Relaxed structures: Ta5W4Pt

Films of Ta5W4Pt were cut with (110) or (101) faces. Each has the bulk's composition, and bare surfaces. Indices refer to the conventional cell of the ordered crystal (P4/mmm). On the cubic axes of the simpler crystal in which W and Pt aren't told apart, (110) is of the type {110} and (101) is of the type {510}. The in-plane lattice was held at the bulk's, and all atoms relaxed.

Ta5W4Pt (P4/mmm), relaxed in PBEsol:
{"group": "P4/mmm", "cell": {"a": 3.233, "c": 15.82}, "sites": [["Pt", "1d", 0.5, 0.5, 0.5], ["Ta", "1a", 0, 0, 0], ["Ta", "2g", 0, 0, 0.2015], ["Ta", "2g", 0, 0, 0.3981], ["W", "2h", 0.5, 0.5, 0.1004], ["W", "2h", 0.5, 0.5, 0.303]]}

The (110) surface of Ta5W4Pt (P4/mmm), 9.1 Å film, relaxed in r2SCAN:
40
Lattice="15.9112 0 0 0 4.597 0 0 0 19.8574" pbc="T T F"
W 4.73 0 6.547
W 11.181 0 6.547
Ta 3.198 2.298 6.549
Ta 6.256 2.298 6.525
Ta 9.655 2.298 6.525
Ta 12.713 2.298 6.549
W 1.564 0 6.558
Pt 7.956 0 6.55
W 14.347 0 6.558
Ta 0 2.298 6.56
Ta 6.352 0 8.694
Ta 9.559 0 8.694
Ta 0 0 8.79
Ta 3.204 0 8.776
Ta 12.707 0 8.776
W 1.6 2.298 8.78
W 4.834 2.298 8.781
W 11.078 2.298 8.781
W 14.311 2.298 8.78
Pt 7.956 2.298 8.961
Pt 7.956 0 10.896
W 1.6 0 11.078
W 4.834 0 11.077
W 11.078 0 11.077
W 14.311 0 11.078
Ta 0 2.298 11.068
Ta 3.204 2.298 11.081
Ta 12.707 2.298 11.081
Ta 6.352 2.298 11.164
Ta 9.559 2.298 11.164
Ta 0 0 13.297
Ta 3.198 0 13.309
Ta 6.256 0 13.332
Ta 9.655 0 13.332
Ta 12.713 0 13.309
W 1.564 2.298 13.299
W 4.73 2.298 13.31
Pt 7.956 2.298 13.307
W 11.181 2.298 13.31
W 14.347 2.298 13.299

The (110) surface of Ta5W4Pt (P4/mmm), 9.1 Å film, relaxed in PBEsol:
40
Lattice="15.82 0 0 0 4.5717 0 0 0 19.8574" pbc="T T F"
Ta 6.236 2.286 6.539
Ta 9.584 2.286 6.539
W 1.558 0 6.579
W 4.706 0 6.562
Pt 7.91 0 6.558
W 11.114 0 6.562
W 14.262 0 6.579
Ta 0 2.286 6.576
Ta 3.185 2.286 6.567
Ta 12.635 2.286 6.567
Ta 6.318 0 8.699
Ta 9.502 0 8.699
Ta 0 0 8.795
Ta 3.188 0 8.783
Ta 12.632 0 8.783
W 1.592 2.286 8.788
W 4.806 2.286 8.788
W 11.014 2.286 8.788
W 14.228 2.286 8.788
Pt 7.91 2.286 8.966
Pt 7.91 0 10.891
W 1.592 0 11.069
W 4.806 0 11.069
W 11.014 0 11.069
W 14.228 0 11.069
Ta 0 2.286 11.062
Ta 3.188 2.286 11.074
Ta 12.632 2.286 11.074
Ta 6.318 2.286 11.158
Ta 9.502 2.286 11.158
Ta 0 0 13.281
Ta 3.185 0 13.29
Ta 6.236 0 13.319
Ta 9.584 0 13.319
Ta 12.635 0 13.29
W 1.558 2.286 13.278
W 4.706 2.286 13.295
Pt 7.91 2.286 13.299
W 11.114 2.286 13.295
W 14.262 2.286 13.278

The (101) surface of Ta5W4Pt (P4/mmm), 12.7 Å film, relaxed in r2SCAN:
40
Lattice="16.2398 0 0 0 3.2505 0 0 0 25.0327" pbc="T T F"
Ta 9.486 0 6.626
W 1.506 1.625 6.735
Ta 12.586 0 7.221
W 4.083 1.625 7.21
Ta 15.758 0 7.724
Pt 7.599 1.625 7.74
W 10.667 1.625 8.3
Ta 2.477 0 8.647
Ta 5.54 0 8.757
W 13.794 1.625 8.926
Ta 8.742 0 9.584
W 0.594 1.625 9.738
Ta 11.849 0 10.254
W 3.829 1.625 10.399
Pt 6.817 1.625 10.719
Ta 14.957 0 10.943
W 9.863 1.625 11.474
Ta 1.869 0 11.692
W 13.05 1.625 12.143
Ta 4.989 0 12.257
Ta 7.997 0 12.776
W 16.176 1.625 12.89
Ta 11.117 0 13.341
W 3.123 1.625 13.559
Ta 14.269 0 14.09
Pt 6.169 1.625 14.314
W 9.157 1.625 14.633
Ta 1.137 0 14.779
W 12.392 1.625 15.295
Ta 4.244 0 15.448
W 15.431 1.625 16.107
Ta 7.446 0 16.275
Ta 10.509 0 16.385
W 2.319 1.625 16.733
Ta 13.468 0 17.309
Pt 5.387 1.625 17.293
Ta 0.4 0 17.811
W 8.903 1.625 17.823
W 11.48 1.625 18.298
Ta 3.5 0 18.407

The (101) surface of Ta5W4Pt (P4/mmm), 12.7 Å film, relaxed in PBEsol:
40
Lattice="16.1469 0 0 0 3.2327 0 0 0 25.0327" pbc="T T F"
Ta 9.443 0 6.641
W 1.472 1.616 6.78
Ta 12.488 0 7.24
W 4.077 1.616 7.248
Pt 7.528 1.616 7.724
Ta 15.645 0 7.753
W 10.594 1.616 8.332
Ta 2.46 0 8.665
Ta 5.512 0 8.787
W 13.707 1.616 8.954
Ta 8.677 0 9.574
W 0.586 1.616 9.757
Ta 11.767 0 10.268
W 3.806 1.616 10.411
Pt 6.769 1.616 10.732
Ta 14.864 0 10.952
W 9.801 1.616 11.482
Ta 1.862 0 11.695
W 12.972 1.616 12.149
Ta 4.964 0 12.276
Ta 7.948 0 12.757
W 16.086 1.616 12.883
Ta 11.05 0 13.338
W 3.11 1.616 13.551
Ta 14.195 0 14.081
Pt 6.143 1.616 14.301
W 9.106 1.616 14.622
Ta 1.144 0 14.765
W 12.326 1.616 15.276
Ta 4.235 0 15.459
W 15.351 1.616 16.079
Ta 7.4 0 16.246
Ta 10.452 0 16.368
W 2.317 1.616 16.7
Ta 13.414 0 17.28
Pt 5.383 1.616 17.309
Ta 0.423 0 17.793
W 8.835 1.616 17.785
W 11.439 1.616 18.252
Ta 3.469 0 18.392
